Cd2CuZnO4 (P-42m)

Cd2CuZnO4 was modelled from Cd3ZnO4 (P-43m) by replacing 33.3% of the Cd by Cu in an ordered pattern.

Method
PBEsol: plane-wave DFT (our DFT code), gave the structure
LDA+U: plane-wave DFT (VASP; U = 4 eV on Cu d, U = 5 eV on Zn d), relaxed for itself
r2SCAN: meta-GGA DFT (our DFT code), relaxed for itself

Computing times, on virtual CPUs of a shared AMD EPYC server
Method | k-points | One run
PBEsol (our DFT code) | 7×7×7 | 51 s on 1 CPU
LDA+U (VASP) | 7×7×7 | not given
r2SCAN (our DFT code) | 7×7×7 | 66 s on 1 CPU
MS-B86bl (VASP) | 7×7×7 | not given
HSE06 (our DFT code) | 7×7×7 | 79 s on 8 CPUs
HSEsol (our DFT code) | 7×7×7 | 87 s on 8 CPUs
PBEsol+DMFT (w2dynamics) | 10×8×8 | not given
One run is the wall time to compute the 8-atom cell from scratch, at fixed geometry with those k-points, plus any analysis of its bands, orbitals and charges, which differs between methods. DMFT's k-points and times are for primitive cells, which can have fewer atoms, and one run covers its bands and all the iterations of its loop.

The cell's proportions changed by 27% as it relaxed. Bulk Cd2CuZnO4 was computed with parallel spins. At its relaxed geometry under PBEsol, the lower of two antiparallel starts ends within 15 meV per magnetic atom, so the true order is left open.

Structure
The crystal is tetragonal, P-42m (No. 111), with a = 5.114 Å, c = 4.029 Å. Its sites are O 4n (0.251, 0.749, 0.194); Zn 1a (0, 0, 0); Cu 1d (1/2, 1/2, 0); Cd 2f (0, 1/2, 1/2).

Properties
Property | Method and value
Band gap (eV) | PBEsol gives 0.00, LDA+U gives 0.37, r2SCAN gives 0.32
Formation energy (eV/atom) | PBEsol gives −0.915, r2SCAN gives −1.093
Spin moment per atom (μB) | PBEsol gives 0.13, LDA+U gives 0.13, r2SCAN gives 0.13
Volume per atom (Å³) | PBEsol gives 13.17, LDA+U gives 12.43, r2SCAN gives 12.86
Bulk modulus (GPa) | PBEsol gives 73, r2SCAN gives 93

It has no band gap in PBEsol, and the states at the Fermi level are mainly O p and Cu d. Local-orbital AM05 in the program SIESTA has no result, as it relaxes the crystal to another structure. The machine-learned potential MACE-MPA-0 has no result, as it relaxes the crystal to another structure. Dynamical mean-field theory (PBEsol+DMFT in w2dynamics; U = 9.4 eV and J = 0.98 eV on Cu d; a static U of 8 eV on O p) describes the paramagnet at 600 K. Such results depend on U and J, and a gap is typically 0.6 eV off. The paramagnet is an insulator, whose gap is set by a wide band with few states. It has a gap of about 2.0 eV and unscreened d moments of up to 1.0 μB.

Stability
At 0 K, PBEsol finds no imaginary vibration at the zone centre, though r2SCAN finds a vibration that is very soft or unstable.